Relaxed structures: Hf3Zr2S6Te4

One point defect at a time was put into Hf3Zr2S6Te4: S vacancy (site 4 of 6); Te-on-S antisite (site 6 of 6); Te vacancy (site 3 of 4). The perfect cell has 30 atoms. Its lattice was held, and the atoms relaxed.

Hf3Zr2S6Te4 (P1), relaxed in r2SCAN+D3(BJ):
30
Lattice="0 7.4646 0 2.0846 0 -9.1556 -11.5368 -1.8662 -0.0133" pbc="T T T"
Hf 1.915 0 -9.153
Hf 1.915 3.732 -9.153
S -0.596 0 -9.104
S -0.596 3.732 -9.104
Te -6.744 1.866 -8.851
Te -6.744 5.598 -8.851
S -9.629 0 -7.402
S -9.629 3.732 -7.402
S -3.184 1.866 -7.254
Zr -0.635 1.866 -7.319
S -3.184 5.598 -7.254
Zr -0.635 5.598 -7.319
Te -6.067 0 -5.807
Te -6.067 3.732 -5.807
Hf -3.194 0 -5.494
S -0.686 0 -5.528
Hf -3.194 3.732 -5.494
S -0.686 3.732 -5.528
Te -8.85 1.866 -4.041
Te -8.85 5.598 -4.041
S -3.392 1.866 -3.752
S -3.392 5.599 -3.752
Hf -5.921 1.867 -3.659
Hf -5.921 5.599 -3.659
Zr -8.985 0 -1.872
Zr -8.985 3.733 -1.872
S -0.005 1.866 -1.737
S -0.005 5.599 -1.737
Te -6.025 0 -1.521
Te -6.025 3.732 -1.521

Hf3Zr2S6Te4 (started in P1), relaxed in rVV10 (doubtful: it relaxed to a cell whose proportions differ from the given one's by over 8%):
{"group": "Cm", "cell": {"a": 23.198, "b": 3.769, "c": 9.418, "beta": 103.63}, "sites": [["Hf", "2a", 0.2091, 0, 0.6051], ["Hf", "2a", 0.309, 0.5, 0.4037], ["Hf", "2a", 0.4912, 0.5, 0.9967], ["S", "2a", 0.0101, 0.5, 0.1922], ["S", "2a", 0.2901, 0, 0.2088], ["S", "2a", 0.3182, 0, 0.5967], ["S", "2a", 0.3825, 0.5, 0.003], ["S", "2a", 0.4176, 0.5, 0.399], ["S", "2a", 0.4805, 0, 0.8043], ["Te", "2a", 0.0759, 0, 0.5541], ["Te", "2a", 0.1205, 0, 0.0345], ["Te", "2a", 0.1798, 0.5, 0.3664], ["Te", "2a", 0.2246, 0.5, 0.8415], ["Zr", "2a", 0.0905, 0.5, 0.7934], ["Zr", "2a", 0.4002, 0, 0.2006]]}

A neutral S vacancy (site 4 of 6) in Hf3Zr2S6Te4 (P1), 30-atom cell, relaxed in r2SCAN+D3(BJ):
29
Lattice="0 7.4646 0 2.0846 0 -9.1556 -11.5368 -1.8662 -0.0133" pbc="T T T"
S -0.47 0.107 -9.008
S -0.467 3.623 -9.008
Te -6.857 1.844 -8.812
Te -6.866 5.627 -8.813
S -9.615 3.736 -7.585
Zr -0.612 5.592 -7.287
S -3.316 1.861 -7.22
Zr -0.947 1.863 -7.205
S -3.165 5.599 -7.218
Te -6.068 0.001 -5.773
Te -6.055 3.732 -5.781
S -0.695 0.016 -5.498
S -0.691 3.709 -5.5
Hf -3.252 -0.053 -5.396
Hf -3.262 3.779 -5.391
Te -8.85 1.877 -4.039
Te -8.835 5.603 -4.049
S -3.383 1.863 -3.695
S -3.369 5.594 -3.655
Hf -5.916 1.862 -3.612
Hf -5.954 5.605 -3.606
S 0.014 5.603 -2.041
Zr -8.916 -0.001 -1.874
Zr -8.781 3.728 -1.887
S -0.025 1.871 -1.75
Te -5.996 -0.003 -1.47
Te -5.965 3.729 -1.449
Hf -0.114 3.914 -0.32
Hf -0.113 7.294 -0.325

A neutral S vacancy (site 4 of 6) in Hf3Zr2S6Te4 (P1), 30-atom cell, relaxed in rVV10 (doubtful: it relaxed to a cell whose proportions differ from the given one's by over 8%):
29
Lattice="0 7.5372 0 2.1628 0 -9.1663 -11.5988 -1.8843 0.0711" pbc="T T T"
S -0.436 0.11 -9.019
S -0.433 3.657 -9.02
Te -6.82 1.859 -8.758
Te -6.829 5.682 -8.758
S -9.607 3.77 -7.51
Zr -0.563 5.646 -7.27
S -3.288 1.879 -7.195
Zr -0.895 1.881 -7.188
S -3.14 5.654 -7.194
Te -6.069 0.003 -5.733
Te -6.053 3.767 -5.742
S -0.625 0.016 -5.46
S -0.622 3.746 -5.464
Hf -3.208 -0.055 -5.343
Hf -3.218 3.818 -5.338
Te -8.878 1.892 -4.037
Te -8.859 5.658 -4.047
S -3.341 1.882 -3.617
S -3.329 5.65 -3.576
Hf -5.889 1.881 -3.536
Hf -5.937 5.661 -3.531
S 0 5.656 -2.092
Zr -8.831 3.764 -1.854
Zr -8.975 0 -1.841
S -0.039 1.888 -1.802
Te -6.015 -0.003 -1.365
Te -5.985 3.767 -1.34
Hf -0.138 7.366 -0.351
Hf -0.14 3.949 -0.347

A neutral Te-on-S antisite (site 6 of 6) in Hf3Zr2S6Te4 (P1), 30-atom cell, relaxed in r2SCAN+D3(BJ):
30
Lattice="0 7.4646 0 2.0846 0 -9.1556 -11.5368 -1.8662 -0.0133" pbc="T T T"
S -0.604 0.01 -9.062
Hf 1.914 0.037 -9.099
S -0.601 3.722 -9.061
Hf 1.915 3.695 -9.098
Te -6.743 1.875 -8.847
Te -6.744 5.589 -8.847
S -9.62 3.732 -7.409
S -9.631 0 -7.347
S -3.189 1.867 -7.258
Zr -0.641 1.866 -7.286
S -3.183 5.598 -7.261
Zr -0.64 5.599 -7.294
Te -6.073 0.002 -5.813
Te -6.069 3.73 -5.807
Hf -3.207 0.002 -5.501
S -0.699 -0.006 -5.499
Hf -3.206 3.73 -5.5
S -0.697 3.738 -5.499
Te -8.819 1.858 -4.038
Te -8.829 5.607 -4.039
S -3.381 1.864 -3.756
S -3.405 5.601 -3.767
Hf -5.906 1.864 -3.656
Hf -5.92 5.602 -3.662
Te -0.22 5.598 -2.105
Zr -8.973 0 -1.86
Zr -8.869 3.732 -1.873
S 0.017 1.866 -1.707
Te -6.011 -0.001 -1.517
Te -5.959 3.733 -1.518

A neutral Te-on-S antisite (site 6 of 6) in Hf3Zr2S6Te4 (P1), 30-atom cell, relaxed in rVV10 (doubtful: it relaxed to a cell whose proportions differ from the given one's by over 8%):
30
Lattice="0 7.5372 0 2.1628 0 -9.1663 -11.5988 -1.8843 0.0711" pbc="T T T"
S -0.571 0.009 -9.082
Hf 1.973 0.035 -9.128
Hf 1.976 3.733 -9.127
S -0.567 3.759 -9.081
Te -6.704 1.891 -8.783
Te -6.706 5.645 -8.783
S -9.619 -0.001 -7.267
Zr -0.591 1.884 -7.286
S -9.608 3.769 -7.332
Zr -0.593 5.653 -7.29
S -3.167 1.885 -7.239
S -3.161 5.652 -7.241
Te -6.074 0.002 -5.77
Te -6.069 3.766 -5.764
Hf -3.165 0.005 -5.458
S -0.633 -0.006 -5.473
Hf -3.165 3.764 -5.458
S -0.632 3.774 -5.473
Te -8.847 1.877 -4.016
Te -8.86 5.659 -4.018
S -3.337 1.882 -3.685
S -3.37 5.655 -3.702
Hf -5.885 1.881 -3.579
Hf -5.905 5.658 -3.586
Te -0.23 5.652 -2.154
Zr -9.037 0.003 -1.817
S 0 1.885 -1.751
Zr -8.91 3.771 -1.824
Te -6.027 -0.001 -1.415
Te -5.967 3.77 -1.413

A neutral Te vacancy (site 3 of 4) in Hf3Zr2S6Te4 (P1), 30-atom cell, relaxed in r2SCAN+D3(BJ):
29
Lattice="0 7.4646 0 2.0846 0 -9.1556 -11.5368 -1.8662 -0.0133" pbc="T T T"
Te -6.751 1.862 -8.797
Te -6.746 5.604 -8.805
S -9.626 0.002 -7.407
Zr -0.603 1.909 -7.411
S -9.635 3.73 -7.409
Zr -0.597 5.557 -7.416
S -3.211 1.813 -7.255
S -3.211 5.654 -7.254
Te -6.096 3.735 -5.732
Hf -2.936 0 -5.551
S -0.723 3.733 -5.564
S -0.579 0.001 -5.539
Hf -3.227 3.733 -5.533
Te -8.798 1.842 -4.038
Te -8.786 5.629 -4.038
S -3.524 1.787 -3.841
S -3.515 5.677 -3.837
Hf -6.011 1.966 -3.486
Hf -5.998 5.496 -3.482
Zr -8.975 -0.006 -1.841
S 0 1.863 -1.757
Zr -9.043 3.727 -1.824
S -0.019 5.602 -1.762
Te -5.989 0 -1.501
Te -6.008 3.729 -1.386
S -2.674 0.002 -0.011
Hf -0.159 0.01 -0.01
S -2.69 3.734 -0.045
Hf -0.133 3.721 -0.02

A neutral Te vacancy (site 3 of 4) in Hf3Zr2S6Te4 (P1), 30-atom cell, relaxed in rVV10 (doubtful: it relaxed to a cell whose proportions differ from the given one's by over 8%):
29
Lattice="0 7.5372 0 2.1628 0 -9.1663 -11.5988 -1.8843 0.0711" pbc="T T T"
Te -6.717 1.874 -8.736
Te -6.709 5.661 -8.746
Zr -0.555 1.929 -7.399
Zr -0.548 5.61 -7.407
S -9.612 0.001 -7.33
S -9.622 3.768 -7.333
S -3.185 1.828 -7.222
S -3.186 5.71 -7.219
Te -6.083 3.774 -5.703
Hf -2.898 -0.001 -5.494
S -0.513 0.001 -5.507
Hf -3.181 3.768 -5.472
S -0.649 3.769 -5.533
Te -8.825 1.857 -4.025
Te -8.81 5.681 -4.024
S -3.478 1.809 -3.758
S -3.464 5.724 -3.751
Hf -5.997 1.969 -3.432
Hf -5.978 5.566 -3.428
Zr -9.04 -0.002 -1.807
S -0.022 1.883 -1.808
Zr -9.102 3.769 -1.784
S -0.036 5.657 -1.81
Te -6.013 0.002 -1.4
Te -6.032 3.766 -1.308
S -2.72 0.002 -0.012
Hf -0.183 0.011 -0.034
S -2.738 3.769 -0.043
Hf -0.152 3.757 -0.045
